Computed properties of Si7C9 (Pmm2)

The starting structure is that of C (P6_3/mmc), with 7/16 of the C replaced by Si in one ordered arrangement.

We optimised the atoms and lattice with plane-wave r2SCAN+rVV10 in our DFT code, keeping the symmetry. For comparison we relaxed it with rVV10 (our DFT code).

Computing times, on virtual CPUs of a shared Intel Xeon (Granite Rapids) server
Method | k-points | One run
r2SCAN+rVV10 (our DFT code) | 5×4×6 | 2.9 min on 1 CPU
r2SCAN+rVV10 (VASP) | 5×4×6 | not given
rVV10 (our DFT code) | 5×4×6 | 1.8 min on 1 CPU
r2SCAN (our DFT code) | 5×4×6 | 1.9 min on 1 CPU
One run is the wall time to compute the 16-atom cell from scratch, at fixed geometry with those k-points, plus any analysis of its bands, orbitals and charges, which differs between methods.

A machine-learned potential finds that this structure, once disturbed, distorts and gains at least 337 meV per atom. The density of states is a broadened average over interpolated bands, and can be 20% or more from the value at the Fermi level itself. The formation energy's elemental references include diamond-cubic C.

Orthorhombic, Pmm2 (No. 25), with a = 6.129 Å, b = 6.489 Å, c = 5.337 Å
C 1a (0, 0, 0.028), 2f (0.266, 1/2, 0.878), 2e (0.230, 0, 0.155), 2e (0.276, 0, 0.433), 1d (1/2, 1/2, 0.370), 1c (1/2, 0, 0.560)
Si 1b (0, 1/2, 0.979), 2f (0.284, 1/2, 0.562), 1d (1/2, 1/2, 0.054), 1c (1/2, 0, 0.949), 1b (0, 1/2, 0.365), 1a (0, 0, 0.640)

At 0 K, rVV10 finds it unstable, with imaginary vibration at the zone centre (down to 234i cm⁻¹). In r2SCAN+rVV10 it is unstable against its elements.

Formation energy (eV/atom): r2SCAN+rVV10 gives 0.805, rVV10 gives 0.733
Volume per atom (Å³): r2SCAN+rVV10 gives 13.27, rVV10 gives 13.94
Density of states within 0.4 eV of E_F (states/eV per atom): r2SCAN+rVV10 gives 0.05, rVV10 gives 0.07
Highest phonon at Γ (cm⁻¹): rVV10 gives 1256

It has no band gap in r2SCAN+rVV10, and the states at the Fermi level are mainly Si p and C p. The tight-binding model GFN1-xTB has no result, as it failed a test of convergence.